Orthorhombic K4Li2AsSb from first principles

K4Li2AsSb was modelled from K4Cu2AsSb (Amm2) by replacing Cu by Li.

We optimised the atoms and lattice with plane-wave PBEsol in VASP, keeping the symmetry. We then ran LDA (Quantum ESPRESSO) on the result. For comparison we relaxed it with the hybrid HSE06 (VASP) and the machine-learned potential PET-OMat-S.

Computing times, on virtual CPUs of a shared AMD EPYC server
Method | k-points | One run
PBEsol (VASP) | 4×4×4 | not given
LDA (Quantum ESPRESSO) | 4×4×4 | 6.2 min on 4 CPUs
HSE06 (VASP) | 3×3×3 | not given
PET-OMat-S | n/a | under 1 s on 1 CPU
One run is the wall time to compute the 8-atom cell from scratch, at fixed geometry with those k-points, plus any analysis of its bands, orbitals and charges, which differs between methods. Semilocal runs correct the energies, forces and stresses of HSE06 (VASP) for a coarse k-mesh, and a single run's time leaves them out.

Spin-orbit coupling is left out of the properties listed below, though the crystal holds Sb. The HSE06 k-mesh is coarse, which can put its gap about 0.05 eV off.

Orthorhombic, Amm2 (No. 38), with a = 6.071 Å, b = 10.238 Å, c = 8.289 Å
K 4d (0, 0.1647, 0.017), 4e (1/2, 0.1725, 0.284)
Li 4c (0.261, 0, 0.671)
As 2b (1/2, 0, 0.912)
Sb 2a (0, 0, 0.411)

At 0 K, PBEsol finds no imaginary vibration at the zone centre.

Property | Method and value
Band gap (eV) | PBEsol gives 0.79, HSE06 gives 1.31, LDA gives 0.70
Formation energy (eV/atom) | PBEsol gives −0.458, HSE06 gives −0.533, PET-OMat-S gives −0.469
Volume per atom (Å³) | PBEsol gives 32.20, HSE06 gives 33.11, PET-OMat-S gives 33.66
Bulk modulus (GPa) | PBEsol gives 16, PET-OMat-S gives 15
Harmonic-mean electron mass (m_e) | PBEsol gives 0.155
Harmonic-mean hole mass (m_e) | PBEsol gives 1.80
Shear modulus (GPa) | PBEsol gives 9, PET-OMat-S gives 9
Debye temperature from elasticity (K) | PBEsol gives 204, PET-OMat-S gives 206

In PBEsol the gap is indirect; the valence edge is mainly As p and Sb p; the conduction edge is mainly K s, Sb s and As s.